CrRh2 (I4/mmm)

The starting structure is a calculated one from the Alexandria database (agm003158086).

We optimised the atoms and lattice with plane-wave r2SCAN in VASP, keeping the symmetry. For comparison we relaxed it with PBEsol (VASP) and the machine-learned potential PET-OMat-S.

Computing times, on virtual CPUs of a shared AMD EPYC server
Method | k-points | One run
r2SCAN (VASP) | 13×13×13 | not given
PBEsol (VASP) | 13×13×13 | not given
MS-PBEl (VASP) | 13×13×13 | not given
r2SCAN+rVV10 (VASP) | 13×13×13 | not given
PET-OMat-S | n/a | under 1 s on 1 CPU
PBEsol+DMFT (w2dynamics) | 18×18×18 | 13 min on 8 CPUs
One run is the wall time to compute the 3-atom cell from scratch, at fixed geometry with those k-points, plus any analysis of its bands, orbitals and charges, which differs between methods. DMFT's k-points and times are for primitive cells, which can have fewer atoms, and one run covers its bands and all the iterations of its loop.

The properties listed below are for a state with no moment on Cr. The Fermi velocity is from interpolated bands, which at times puts it 10 to 20% too low. The density of states is a broadened average over interpolated bands, and can be 20% or more from the value at the Fermi level itself.

The crystal is tetragonal (I4/mmm). Its primitive cell in fractional coordinates:
a, b, c = 2.663, 2.663, 5.808 Å; α, β, γ = 103.25°, 76.75°, 90°
Cr 0 0 0
Rh 0.3435 0.6565 0.3129
Rh 0.6565 0.3435 0.6871

At 0 K, PBEsol finds no imaginary vibration at the zone centre.

Property | r2SCAN | PBEsol | PET-OMat-S
Formation energy (eV/atom) | 0.015 | −0.096 | −0.102
Volume per atom (Å³) | 12.99 | 12.78 | 13.27
Bulk modulus (GPa) | n/a | 288 | 227
Density of states at E_F (states/eV per atom) | 0.91 | 0.98 | n/a
Shear modulus (GPa) | n/a | 152 | 131
Debye temperature from elasticity (K) | n/a | 524 | 487
Highest phonon at Γ (cm⁻¹) | n/a | 284 | 288
Mean Fermi velocity (10⁵ m/s) | 4.7 | 4.5 | n/a

It has no band gap in r2SCAN, and the states at the Fermi level are mainly Rh d and Cr d. Dynamical mean-field theory (PBEsol+DMFT in w2dynamics; U = 4.5 eV and J = 0.7 eV on Cr d; U = 4.5 eV and J = 0.67 eV on Rh d) describes the paramagnet at 600 K. Such results depend on U and J. The paramagnet is a Fermi liquid. It has a mass enhancement of 1.4 and no large unscreened d moment.